Crystal record: CoTiO3 (Pnma)

This crystal was built from MnTiO3 (Pnma) by replacing Mn by Co.

Method
We optimised the atoms and lattice with plane-wave r2SCAN in VASP, keeping the symmetry. We then ran evGW0@r2SCAN (VASP) on the result. For comparison we relaxed it with PBEsol (VASP).

Computing times, on virtual CPUs of a shared Intel Xeon server
Method | k-points | One run
r2SCAN (VASP) | 6×5×7 | not given
PBEsol (VASP) | 6×5×7 | not given
evGW0@r2SCAN (VASP) | 2×1×2 | not given
PBEsol+DMFT (w2dynamics) | 8×8×6 | 13 min on 16 CPUs
One run is the wall time to compute the 20-atom cell from scratch, at fixed geometry with those k-points, plus any analysis of its bands, orbitals and charges, which differs between methods. DMFT's k-points and times are for primitive cells, which can have fewer atoms, and one run covers its bands and all the iterations of its loop.

A machine-learned potential finds that this structure, once disturbed, distorts and gains at least 21 meV per atom. The evGW0@r2SCAN gap is rough, as its basis and k-mesh aren't fully converged. Bulk CoTiO3 was computed with parallel spins. At its relaxed geometry under PBEsol, the lower of two antiparallel starts ends within 15 meV per magnetic atom, so the true order is left open.

Properties
Property | r2SCAN | evGW0@r2SCAN | PBEsol
Band gap (eV) | 0.99 | 2.12 | 0.14
Formation energy (eV/atom) | −2.442 | n/a | −2.087
Spin moment per atom (μB) | 0.60 | n/a | 0.60
Volume per atom (Å³) | 9.89 | n/a | 9.67

In r2SCAN the valence edge is mainly Co d; the conduction edge is mainly Ti d and Co d. Dynamical mean-field theory (PBEsol+DMFT in w2dynamics; U = 8.1 eV and J = 0.88 eV on Co d; U = 4.6 eV and J = 0.57 eV on Ti d; a static U of 8 eV on O p) describes the paramagnet at 600 K. Such results depend on U and J, and a gap is typically 0.6 eV off. The paramagnet is an insulator, whose states are 83% Ti and Co d just below the gap and 93% just above. It has a gap of about 2.8 eV and unscreened d moments of up to 2.9 μB.

Experiment
A sample of this composition has been made, with a cell that fits R-3 (Elliot et al., 2021).

Stability
At 0 K, the machine-learned potential PET-OMat-S finds it unstable, with imaginary vibration at the zone centre (down to 142i cm⁻¹).

Structure
data_CoTiO3
_symmetry_space_group_name_H-M 'Pnma'
_symmetry_Int_Tables_number 62
_cell_length_a 5.171
_cell_length_b 7.425
_cell_length_c 5.153
_cell_angle_alpha 90
_cell_angle_beta 90
_cell_angle_gamma 90
loop_
_atom_site_label
_atom_site_fract_x
_atom_site_fract_y
_atom_site_fract_z
O1 0.0702 0.75 0.1089
O2 0.3274 0.0587 0.1689
Ti1 0 0 0
Co1 0.0337 0.25 0.5151